Relaxed structures: Sc4ZrCu5

One point defect at a time was put into Sc4ZrCu5: Zr-on-Sc antisite (site 1 of 2); Zr vacancy; Sc-on-Zr antisite. The perfect cell has 40 atoms. Its lattice was held, and the atoms relaxed.

Sc4ZrCu5 (P4/mmm), relaxed in PBEsol:
{"group": "P4/mmm", "cell": {"a": 3.198, "c": 16.209}, "sites": [["Cu", "1d", 0.5, 0.5, 0.5], ["Cu", "2h", 0.5, 0.5, 0.1029], ["Cu", "2h", 0.5, 0.5, 0.3009], ["Sc", "2g", 0, 0, 0.2017], ["Sc", "2g", 0, 0, 0.4006], ["Zr", "1a", 0, 0, 0]]}

A neutral Zr-on-Sc antisite (site 1 of 2) in Sc4ZrCu5 (P4/mmm), 40-atom cell, relaxed in r2SCAN:
{"group": "I4mm", "cell": {"a": 6.449, "c": 32.758}, "sites": [["Cu", "8c", 0.2197, 0.2197, 0.551], ["Cu", "8c", 0.2254, 0.2254, 0.9488], ["Cu", "8c", 0.2274, 0.2274, 0.1491], ["Cu", "8c", 0.2393, 0.2393, 0.3489], ["Cu", "8c", 0.2413, 0.2413, 0.7495], ["Sc", "2a", 0, 0, 0.2019], ["Sc", "2a", 0, 0, 0.2985], ["Sc", "2a", 0, 0, 0.3999], ["Sc", "2a", 0, 0, 0.6054], ["Sc", "2a", 0, 0, 0.6991], ["Sc", "2a", 0, 0, 0.7997], ["Sc", "2a", 0, 0, 0.8956], ["Sc", "4b", 0, 0.5, 0.0995], ["Sc", "4b", 0, 0.5, 0.1986], ["Sc", "4b", 0, 0.5, 0.2991], ["Sc", "4b", 0, 0.5, 0.3994], ["Zr", "2a", 0, 0, 0.0023], ["Zr", "2a", 0, 0, 0.0965], ["Zr", "2a", 0, 0, 0.4958], ["Zr", "4b", 0, 0.5, 0]]}

A neutral Zr-on-Sc antisite (site 1 of 2) in Sc4ZrCu5 (P4/mmm), 40-atom cell, relaxed in PBEsol:
{"group": "I4mm", "cell": {"a": 6.396, "c": 32.419}, "sites": [["Cu", "8c", 0.2212, 0.2212, 0.5513], ["Cu", "8c", 0.2278, 0.2278, 0.9485], ["Cu", "8c", 0.2288, 0.2288, 0.1491], ["Cu", "8c", 0.2395, 0.2395, 0.349], ["Cu", "8c", 0.241, 0.241, 0.7495], ["Sc", "2a", 0, 0, 0.2019], ["Sc", "2a", 0, 0, 0.2985], ["Sc", "2a", 0, 0, 0.4001], ["Sc", "2a", 0, 0, 0.6055], ["Sc", "2a", 0, 0, 0.699], ["Sc", "2a", 0, 0, 0.7999], ["Sc", "2a", 0, 0, 0.8957], ["Sc", "4b", 0, 0.5, 0.0995], ["Sc", "4b", 0, 0.5, 0.1987], ["Sc", "4b", 0, 0.5, 0.2991], ["Sc", "4b", 0, 0.5, 0.3993], ["Zr", "2a", 0, 0, 0.0025], ["Zr", "2a", 0, 0, 0.0959], ["Zr", "2a", 0, 0, 0.4957], ["Zr", "4b", 0, 0.5, 0.5]]}

A neutral Zr vacancy in Sc4ZrCu5 (P4/mmm), 40-atom cell, relaxed in r2SCAN:
{"group": "I4/mmm", "cell": {"a": 6.449, "c": 32.758}, "sites": [["Cu", "8f", 0.25, 0.25, 0.25], ["Cu", "16m", 0.2175, 0.2175, 0.0454], ["Cu", "16m", 0.2349, 0.2349, 0.3508], ["Sc", "4e", 0, 0, 0.1021], ["Sc", "4e", 0, 0, 0.1986], ["Sc", "4e", 0, 0, 0.2993], ["Sc", "4e", 0, 0, 0.4061], ["Sc", "8g", 0, 0.5, 0.0982], ["Sc", "8g", 0, 0.5, 0.1993], ["Zr", "2b", 0, 0, 0.5], ["Zr", "4c", 0, 0.5, 0]]}

A neutral Zr vacancy in Sc4ZrCu5 (P4/mmm), 40-atom cell, relaxed in PBEsol:
{"group": "I4/mmm", "cell": {"a": 6.396, "c": 32.419}, "sites": [["Cu", "8f", 0.25, 0.25, 0.25], ["Cu", "16m", 0.2134, 0.2134, 0.045], ["Cu", "16m", 0.2337, 0.2337, 0.3511], ["Sc", "4e", 0, 0, 0.1028], ["Sc", "4e", 0, 0, 0.1986], ["Sc", "4e", 0, 0, 0.2992], ["Sc", "4e", 0, 0, 0.4074], ["Sc", "8g", 0, 0.5, 0.0977], ["Sc", "8g", 0, 0.5, 0.1991], ["Zr", "2b", 0, 0, 0.5], ["Zr", "4c", 0, 0.5, 0]]}

A neutral Sc-on-Zr antisite in Sc4ZrCu5 (P4/mmm), 40-atom cell, relaxed in r2SCAN:
{"group": "I4/mmm", "cell": {"a": 6.449, "c": 32.758}, "sites": [["Cu", "8f", 0.25, 0.25, 0.25], ["Cu", "16m", 0.2468, 0.2468, 0.4495], ["Cu", "16m", 0.248, 0.248, 0.1503], ["Sc", "2a", 0, 0, 0], ["Sc", "4e", 0, 0, 0.0997], ["Sc", "4e", 0, 0, 0.2002], ["Sc", "4e", 0, 0, 0.2999], ["Sc", "4e", 0, 0, 0.3987], ["Sc", "8g", 0, 0.5, 0.1007], ["Sc", "8g", 0, 0.5, 0.2003], ["Zr", "2b", 0, 0, 0.5], ["Zr", "4c", 0, 0.5, 0]]}

A neutral Sc-on-Zr antisite in Sc4ZrCu5 (P4/mmm), 40-atom cell, relaxed in PBEsol:
{"group": "I4/mmm", "cell": {"a": 6.396, "c": 32.419}, "sites": [["Cu", "8f", 0.25, 0.25, 0.25], ["Cu", "16m", 0.2485, 0.2485, 0.0507], ["Cu", "16m", 0.2491, 0.2491, 0.3497], ["Sc", "2a", 0, 0, 0], ["Sc", "4e", 0, 0, 0.1006], ["Sc", "4e", 0, 0, 0.2], ["Sc", "4e", 0, 0, 0.2997], ["Sc", "4e", 0, 0, 0.3995], ["Sc", "8g", 0, 0.5, 0.1007], ["Sc", "8g", 0, 0.5, 0.2003], ["Zr", "2b", 0, 0, 0.5], ["Zr", "4c", 0, 0.5, 0]]}
